Crystal record: NiAgPb4 (P4/mmm)

NiAgPb4 was built from NiAgSn4 (P4/mmm) by replacing Sn by Pb.

Method
Structure relaxed by r2SCAN in our DFT code. Relaxed separately: the hybrid HSE06 (our DFT code), PBEsol (our DFT code) and the machine-learned potential MACE-MPA-0.

Computing times, on virtual CPUs of a shared AMD EPYC server
Method | k-points | One run
r2SCAN (our DFT code) | 8×8×5 | 60 s on 1 CPU
r2SCAN (GPAW) | 8×8×5 | not given
PBEsol (our DFT code) | 8×8×5 | 32 s on 1 CPU
r2SCAN (our DFT code, second run) | 8×8×5 | 37 s on 1 CPU
MS-PBEl (VASP) | 8×8×5 | not given
HISS (our DFT code) | 7×7×4 | 74 s on 4 CPUs
HSE06 (our DFT code) | 7×7×4 | 54 s on 4 CPUs
MACE-MPA-0 | n/a | under 1 s on 1 CPU
PBEsol+DMFT (w2dynamics) | 8×8×6 | not given
One run is the wall time to compute the 6-atom cell from scratch, at fixed geometry with those k-points, plus any analysis of its bands, orbitals and charges, which differs between methods. DMFT's k-points and times are for primitive cells, which can have fewer atoms, and one run covers its bands and all the iterations of its loop.

The properties listed below are for a state with no moment on Ni. HSE06 tends to make a metal's bands too wide and its moments too large, so a GGA is often nearer to measurement. The density of states is a broadened average over interpolated bands, and can be 20% or more from the value at the Fermi level itself.

Properties
Property | r2SCAN | HSE06 | PBEsol | MACE-MPA-0
Formation energy (eV/atom) | 0.104 | 0.093 | 0.119 | 0.091
Volume per atom (Å³) | 25.86 | 25.87 | 25.09 | 26.75
Bulk modulus (GPa) | n/a | 52 | 61 | 45
Density of states at E_F (states/eV per atom) | 0.51 | 0.45 | 0.54 | n/a
Shear modulus (GPa) | n/a | n/a | 13 | 14
Debye temperature from elasticity (K) | n/a | n/a | 123 | 129
Highest phonon at Γ (cm⁻¹) | 121 | 123 | 122 | 109

It has no band gap in r2SCAN, and the states at the Fermi level are mainly Pb p and Ni d. It has none in HISS or HSE06 either. Dynamical mean-field theory (PBEsol+DMFT in w2dynamics; U = 8.5 eV and J = 0.93 eV on Ni d) describes the paramagnet at 600 K. Such results depend on U and J. The paramagnet is a Fermi liquid. It has a mass enhancement of 1.1 and no large unscreened d moment.

Stability
At 0 K, r2SCAN finds no imaginary vibration at the zone centre. In r2SCAN it is unstable against its elements.

Structure
The crystal is tetragonal (P4/mmm). Its primitive cell in extended XYZ format, in Å:
6
Lattice="0 3.3352 -3.3352 0 3.3352 3.3352 6.9744 0 0" pbc="T T T"
Ni 0 0 0
Ag 3.487 3.335 0
Pb 1.589 1.668 1.668
Pb 5.385 1.668 1.668
Pb 1.589 1.668 -1.668
Pb 5.385 1.668 -1.668